Orthorhombic SrMg2Au from first principles

The starting structure is a calculated one from the Materials Cloud three-dimensional crystals database, as copied in the data set Massive Atomic Diversity.

The geometry is from r2SCAN (VASP, 500 eV cutoff) under symmetry constraints. Values from PBEsol (GPAW) and the machine-learned potential PET-MAD-S 1.6 follow a separate relaxation.

Computing times, on virtual CPUs of a shared AMD EPYC server
Method | k-points | One run
r2SCAN (VASP) | 10×10×5 | not given
r2SCAN (GPAW) | 10×10×5 | 11 min on 8 CPUs
PBEsol (GPAW) | 10×10×5 | 3.6 min on 8 CPUs
LAK (VASP) | 10×10×5 | not given
PET-MAD-S 1.6 | n/a | under 1 s on 1 CPU
One run is the wall time to compute the 8-atom cell from scratch, at fixed geometry with those k-points, plus any analysis of its bands, orbitals and charges, which differs between methods.

The density of states is a broadened average over interpolated bands, and can be 20% or more from the value at the Fermi level itself. The k-mesh alone can make changes of about 3% in the density of states, so its trend here is hardly resolved.

The crystal is orthorhombic (Cmcm). Its primitive cell in POSCAR format:
SrMg2Au
1.0
2.2103 -5.6934 0
2.2103 5.6934 0
0 0 8.3188
Mg Sr Au
4 2 2
Direct
0.6651 0.3349 0.0591
0.3349 0.6651 0.9409
0.3349 0.6651 0.5591
0.6651 0.3349 0.4409
0.9481 0.0519 0.25
0.0519 0.9481 0.75
0.2298 0.7702 0.25
0.7702 0.2298 0.75

Formation energy (eV/atom): r2SCAN gives −0.513, PBEsol gives −0.490, PET-MAD-S 1.6 gives −0.506
Volume per atom (Å³): r2SCAN gives 26.17, PBEsol gives 25.48, PET-MAD-S 1.6 gives 26.16
Bulk modulus (GPa): PET-MAD-S 1.6 gives 38
Density of states within 0.4 eV of E_F (states/eV per atom): r2SCAN gives 0.51, PBEsol gives 0.54

It has no band gap in r2SCAN.

At 0 K, PET-MAD-S 1.6 finds no imaginary vibration in a supercell of 64 atoms.